Relaxed structures: Ru7B3

The amount of P in Ru7B3 was varied, by putting it in place of one B atom in cells of 40 and 20 atoms. In each cell the atoms and the lattice relaxed.

P substituting for B in Ru7B3 (P63mc), 8.33% P, relaxed in r2SCAN:
40
Lattice="7.505 -0.0174 0.0024 -3.7676 6.4908 -0.0024 0.0031 -0.0018 9.4604" pbc="T T T"
Ru 3.755 0.547 0.006
Ru 5.141 2.948 0.006
Ru 2.336 2.967 0.012
Ru -0.017 4.325 0.007
Ru -0.01 1.574 0.798
Ru -2.385 5.692 0.808
Ru 2.369 5.695 0.798
B 2.123 1.236 1.209
B 5.363 1.219 1.245
B 3.728 4.017 1.209
Ru -1.402 3.439 2.342
Ru 0.059 5.968 2.342
Ru 3.727 2.164 2.369
Ru 1.387 3.515 2.379
Ru 1.341 0.848 3.136
Ru 3.673 4.888 3.136
Ru 6.135 0.774 3.167
B -0.014 2.448 3.635
P -1.621 5.251 3.644
B 1.611 5.262 3.635
Ru 2.377 2.943 4.725
Ru 3.762 0.558 4.772
Ru 5.135 2.936 4.772
Ru 0.086 4.266 4.806
Ru -0.01 1.594 5.59
Ru 2.352 5.685 5.59
Ru -2.466 5.739 5.653
B 2.135 1.241 6.006
B 5.374 1.213 5.998
B 3.73 4.004 6.006
Ru 3.766 2.141 7.131
Ru -1.402 3.507 7.122
Ru 1.41 3.502 7.099
Ru 0 5.934 7.122
Ru 1.383 0.789 7.948
Ru 6.136 0.773 7.942
Ru 3.746 4.881 7.948
B 0.005 2.462 8.331
B 1.608 5.238 8.331
B -1.622 5.252 8.333

P substituting for B in Ru7B3 (P63mc), 8.33% P, relaxed in PBEsol:
40
Lattice="7.4669 -0.0163 0.0033 -3.7475 6.4584 -0.0033 0.0042 -0.0025 9.4282" pbc="T T T"
Ru 2.329 2.95 0.001
Ru -0.019 4.305 0.011
Ru -0.007 1.568 0.808
Ru -2.366 5.661 0.822
Ru 2.358 5.664 0.808
B 2.113 1.228 1.213
B 5.335 1.214 1.244
B 3.712 3.998 1.213
Ru -1.397 3.421 2.31
Ru 0.058 5.942 2.31
Ru 3.704 2.156 2.369
Ru 1.375 3.501 2.362
Ru 1.336 0.85 3.148
Ru 3.651 4.86 3.148
Ru 6.099 0.773 3.167
B -0.024 2.441 3.625
P -1.603 5.22 3.629
B 1.593 5.242 3.625
Ru 3.743 0.553 4.738
Ru 2.369 2.927 4.694
Ru 5.112 2.924 4.738
Ru 0.093 4.241 4.803
Ru -0.008 1.584 5.577
Ru -2.445 5.707 5.637
Ru 2.343 5.657 5.577
B 2.127 1.234 5.988
B 5.347 1.207 5.977
B 3.714 3.983 5.988
Ru 3.751 2.129 7.11
Ru -1.389 3.491 7.082
Ru 1.405 3.484 7.063
Ru 0.001 5.899 7.082
Ru 1.378 0.785 7.928
Ru 6.104 0.771 7.921
Ru 3.728 4.856 7.928
B 0.007 2.45 8.307
B -1.613 5.226 8.307
B 1.601 5.211 8.307
Ru 3.74 0.551 9.414
Ru 5.112 2.928 9.414

P substituting for B in Ru7B3 (P63mc), 16.7% P, relaxed in r2SCAN:
20
Lattice="0.0084 -0.0048 -4.7476 3.8086 -6.5288 -0.0131 -3.7498 -6.4948 0" pbc="T T T"
Ru 0.138 -8.739 -4.699
Ru 0.048 -5.945 -4.718
Ru 1.423 -3.564 -4.718
Ru -1.372 -3.538 -4.743
Ru 0.039 -11.422 -3.923
Ru -2.433 -7.255 -3.851
Ru 2.412 -7.312 -3.923
B -1.605 -5.251 -3.516
B 1.66 -5.288 -3.492
B -0.005 -2.48 -3.516
Ru -1.358 -9.584 -2.379
Ru 1.473 -9.51 -2.383
Ru 0.122 -7.021 -2.379
Ru 0.018 -4.34 -2.362
Ru 2.429 -5.732 -1.555
Ru -2.388 -5.638 -1.585
Ru -0.061 -1.608 -1.585
B 0.059 -10.562 -1.13
B 1.677 -7.759 -1.13
P -1.582 -7.746 -1.108

P substituting for B in Ru7B3 (P63mc), 16.7% P, relaxed in PBEsol:
20
Lattice="0.0067 -0.0039 -4.7316 3.7843 -6.4947 -0.0104 -3.7324 -6.4647 0" pbc="T T T"
Ru 0.134 -8.697 -4.668
Ru 0.043 -5.913 -4.724
Ru 1.41 -3.546 -4.724
Ru 0.036 -11.368 -3.899
Ru 2.398 -7.276 -3.899
Ru -2.413 -7.226 -3.824
B 1.645 -5.26 -3.48
B -1.597 -5.227 -3.498
B -0.004 -2.468 -3.498
Ru -1.359 -9.536 -2.393
Ru 1.454 -9.459 -2.38
Ru 0.114 -6.985 -2.393
Ru 0.012 -4.317 -2.347
Ru -2.377 -5.606 -1.561
Ru -0.066 -1.603 -1.561
Ru 2.408 -5.7 -1.544
B 0.042 -10.505 -1.119
P -1.573 -7.712 -1.104
B 1.654 -7.714 -1.119
Ru -1.371 -3.519 -0.007
